Relaxed structures: LuCu5

In LuCu5, one Cu atom in 20 (6-fold site) was replaced by Zn or Pt. All runs used one cell of 24 atoms, in which the atoms and the lattice relaxed.

LuCu5 (F-43m), relaxed in r2SCAN:
{"group": "F-43m", "cell": {"a": 6.904}, "sites": [["Cu", "4d", 0.25, 0.25, 0.75], ["Cu", "16e", 0.124, 0.124, 0.376], ["Lu", "4a", 0, 0, 0]]}

Zn substituting for Cu (6-fold site) in LuCu5 (F-43m), 1 in 20, relaxed in r2SCAN:
{"group": "R3m", "cell": {"a": 9.781, "c": 11.999}, "sites": [["Cu", "3a", 0, 0, 0.7495], ["Cu", "9b", 0.0831, 0.1662, 0.5418], ["Cu", "9b", 0.1668, 0.3336, 0.0831], ["Cu", "9b", 0.1673, 0.3346, 0.7096], ["Cu", "9b", 0.1685, 0.0843, 0.208], ["Cu", "18c", 0.0015, 0.2504, 0.8745], ["Lu", "3a", 0, 0, 0.0004], ["Lu", "9b", 0.169, 0.3379, 0.3327], ["Zn", "3a", 0, 0, 0.3772]]}

Zn substituting for Cu (6-fold site) in LuCu5 (F-43m), 1 in 20, relaxed in PBE:
{"group": "R3m", "cell": {"a": 9.911, "c": 12.155}, "sites": [["Cu", "3a", 0, 0, 0.7496], ["Cu", "9b", 0, 0.5, 0.7497], ["Cu", "9b", 0.0832, 0.1663, 0.5419], ["Cu", "9b", 0.1673, 0.3346, 0.7095], ["Cu", "9b", 0.1684, 0.0842, 0.2081], ["Cu", "18c", 0.0014, 0.2503, 0.8746], ["Lu", "3a", 0, 0, 0.0003], ["Lu", "9b", 0.169, 0.338, 0.3327], ["Zn", "3a", 0, 0, 0.3772]]}

Pt substituting for Cu (6-fold site) in LuCu5 (F-43m), 1 in 20, relaxed in r2SCAN:
{"group": "R3m", "cell": {"a": 9.787, "c": 12.099}, "sites": [["Cu", "3a", 0, 0, 0.7496], ["Cu", "9b", 0.0088, 0.5044, 0.7524], ["Cu", "9b", 0.0833, 0.1666, 0.5473], ["Cu", "9b", 0.1667, 0.3333, 0.7087], ["Cu", "9b", 0.1688, 0.0844, 0.2017], ["Cu", "18c", 0.0013, 0.2508, 0.8738], ["Lu", "3a", 0, 0, 0.9963], ["Lu", "9b", 0.0037, 0.5018, 0.0017], ["Pt", "3a", 0, 0, 0.3758]]}

Pt substituting for Cu (6-fold site) in LuCu5 (F-43m), 1 in 20, relaxed in PBE:
{"group": "R3m", "cell": {"a": 9.915, "c": 12.244}, "sites": [["Cu", "3a", 0, 0, 0.7495], ["Cu", "9b", 0.0001, 0.5, 0.3753], ["Cu", "9b", 0.008, 0.504, 0.7522], ["Cu", "9b", 0.0833, 0.1667, 0.547], ["Cu", "9b", 0.1687, 0.0844, 0.2019], ["Cu", "18c", 0.0011, 0.2506, 0.8739], ["Lu", "3a", 0, 0, 0.9967], ["Lu", "9b", 0.0045, 0.5022, 0.0018], ["Pt", "3a", 0, 0, 0.3758]]}
